Relaxed structures: YScGaN3

In YScGaN3, every Ga atom was replaced by B, Al or In. Each began in the structure of YScGaN3, and the atoms and the lattice relaxed within its symmetry.

YScAlN3 (Imm2), held on the lattice of YScGaN3, relaxed in r2SCAN (VASP):
{"group": "Imm2", "cell": {"a": 3.209, "b": 4.694, "c": 9.555}, "sites": [["Al", "2a", 0, 0, 0.9976], ["N", "2b", 0, 0.5, 0.3543], ["N", "2b", 0, 0.5, 0.656], ["N", "2b", 0, 0.5, 0.9897], ["Sc", "2a", 0, 0, 0.3357], ["Y", "2a", 0, 0, 0.6667]]}
